Relaxed structures: ThO2

One point defect at a time was put into ThO2: O vacancy (3-fold site); Th vacancy; Li interstitial. The perfect cell has 24 atoms. Its lattice was held, and the atoms relaxed.

A neutral O vacancy (3-fold site) in ThO2 (Pnma), 24-atom cell, relaxed in r2SCAN:
23
Lattice="-6.1559 3.7649 0 6.1559 3.7649 0 0 -3.7649 -7.1091" pbc="T T T"
O -3.955 -0.941 -6.55
O 2.235 -0.941 -6.607
Th -1.521 2.824 -6.418
Th -1.564 -0.941 -6.329
O 0.103 -2.769 -6.013
O 0.103 0.887 -6.013
O -2.971 0.939 -4.689
O 3.185 0.943 -4.689
Th 1.548 -0.941 -4.292
Th 1.536 2.824 -4.222
O -0.848 -0.941 -4.076
O -0.848 2.824 -4.123
O 0.849 0.934 -3.009
O 0.849 4.713 -3.009
Th -1.547 0.95 -2.842
Th -1.547 4.697 -2.842
O -3.213 2.824 -2.439
O 2.958 2.824 -2.401
O -0.112 6.589 -1.117
Th 1.566 0.913 -0.719
Th 1.566 4.734 -0.719
O -2.211 4.672 -0.531
O 3.945 4.74 -0.531

A neutral O vacancy (3-fold site) in ThO2 (Pnma), 24-atom cell, relaxed in PBEsol:
23
Lattice="-6.1053 3.7305 0 6.1053 3.7305 0 0 -3.7305 -7.0596" pbc="T T T"
O 2.213 -0.933 -6.569
O -3.921 -0.933 -6.506
Th -1.509 2.798 -6.364
Th -1.555 -0.933 -6.273
O 0.101 -2.748 -5.968
O 0.101 0.883 -5.968
O -2.947 0.935 -4.664
O 3.159 0.93 -4.664
Th 1.537 -0.933 -4.272
Th 1.521 2.798 -4.2
O -0.841 2.798 -4.086
O -0.839 -0.933 -4.044
O 0.84 0.924 -2.989
O 0.84 4.672 -2.989
Th -1.536 0.94 -2.816
Th -1.536 4.656 -2.816
O -3.188 2.798 -2.413
O 2.938 2.798 -2.382
O -0.109 6.528 -1.114
Th 1.555 0.9 -0.723
Th 1.555 4.695 -0.723
O -2.191 4.627 -0.525
O 3.915 4.699 -0.525

A neutral Th vacancy in ThO2 (Pnma), 24-atom cell, spin-polarized, relaxed in r2SCAN:
23
Lattice="-6.1559 3.7649 0 6.1559 3.7649 0 0 -3.7649 -7.1091" pbc="T T T"
O 2.245 -1.049 -6.526
O -3.911 -0.834 -6.526
Th -1.56 -0.98 -6.36
Th -1.56 2.862 -6.36
O 0.094 -2.824 -6.042
O 0.198 0.941 -5.713
O 3.307 0.941 -4.809
O -2.921 0.941 -4.706
Th 1.552 -0.934 -4.263
Th 1.552 2.817 -4.263
O -0.825 -0.912 -4.106
O -0.825 2.795 -4.106
O 0.932 4.706 -3.131
O 0.853 0.941 -3.042
Th -1.623 0.941 -2.712
Th -1.334 4.706 -2.699
O 3.055 2.571 -2.514
O -3.101 3.077 -2.514
O -0.44 2.504 -1.26
O 5.716 3.144 -1.26
Th 1.555 0.941 -0.804
O -2.093 4.706 -0.458
O 3.759 4.706 -0.421

A neutral Th vacancy in ThO2 (Pnma), 24-atom cell, spin-polarized, relaxed in PBEsol:
23
Lattice="-6.1053 3.7305 0 6.1053 3.7305 0 0 -3.7305 -7.0596" pbc="T T T"
O 2.223 -1.06 -6.48
O -3.883 -0.806 -6.48
Th -1.557 -0.978 -6.324
Th -1.557 2.844 -6.324
O 0.087 -2.798 -5.979
O 0.152 0.933 -5.634
O 3.33 0.933 -4.752
O -2.911 0.933 -4.642
Th 1.546 -0.913 -4.272
Th 1.546 2.779 -4.272
O -0.821 -0.9 -4.065
O -0.821 2.765 -4.065
O 0.908 4.663 -3.137
O 0.855 0.933 -3.017
Th -1.618 0.933 -2.661
Th -1.345 4.663 -2.713
O 3.022 2.564 -2.479
O -3.084 3.032 -2.479
O -0.414 2.502 -1.262
O 5.692 3.094 -1.262
Th 1.563 0.933 -0.791
O -2.09 4.663 -0.473
O 3.763 4.663 -0.439

A neutral Li interstitial in ThO2 (Pnma), 24-atom cell, relaxed in r2SCAN:
25
Lattice="-6.1559 3.7649 0 6.1559 3.7649 0 0 -3.7649 -7.1091" pbc="T T T"
O -4 -0.943 -6.506
O 2.156 -0.94 -6.506
Th -1.601 -0.925 -6.31
Th -1.601 2.808 -6.31
O 0.044 -2.824 -6.087
O 0.093 0.941 -5.919
O -2.914 0.941 -4.598
O 3.218 0.941 -4.566
Li -0.364 4.706 -4.487
Th 1.594 -0.877 -4.207
Th 1.594 2.76 -4.207
O -0.846 -1.038 -4.053
O -0.846 2.92 -4.053
O 0.846 4.706 -3.055
O 0.79 0.941 -2.967
Th -1.559 0.941 -2.75
Th -1.645 4.706 -2.485
O 2.875 2.78 -2.293
O -3.281 2.867 -2.293
O -0.29 2.907 -1.13
O -0.29 6.506 -1.13
Th 1.467 0.941 -0.708
Th 1.491 4.706 -0.697
O 3.864 4.706 -0.478
O -2.344 4.706 -0.35

A neutral Li interstitial in ThO2 (Pnma), 24-atom cell, relaxed in PBEsol:
25
Lattice="-6.1053 3.7305 0 6.1053 3.7305 0 0 -3.7305 -7.0596" pbc="T T T"
O -3.966 -0.935 -6.468
O 2.14 -0.93 -6.468
Th -1.587 -0.917 -6.258
Th -1.587 2.783 -6.258
O 0.05 -2.798 -6.043
O 0.094 0.933 -5.873
O -2.898 0.933 -4.572
O 3.208 0.933 -4.544
Li -0.38 4.663 -4.455
Th 1.581 -0.872 -4.188
Th 1.581 2.737 -4.188
O -0.841 -1.017 -4.012
O -0.841 2.882 -4.012
O 0.788 0.933 -2.953
O 0.835 4.663 -3.029
Th -1.546 0.933 -2.725
Th -1.631 4.663 -2.46
O -3.257 2.84 -2.272
O 2.849 2.756 -2.272
O -0.286 2.875 -1.126
O -0.286 6.451 -1.126
Th 1.455 0.933 -0.714
Th 1.48 4.663 -0.702
O 3.835 4.663 -0.472
O -2.325 4.663 -0.341
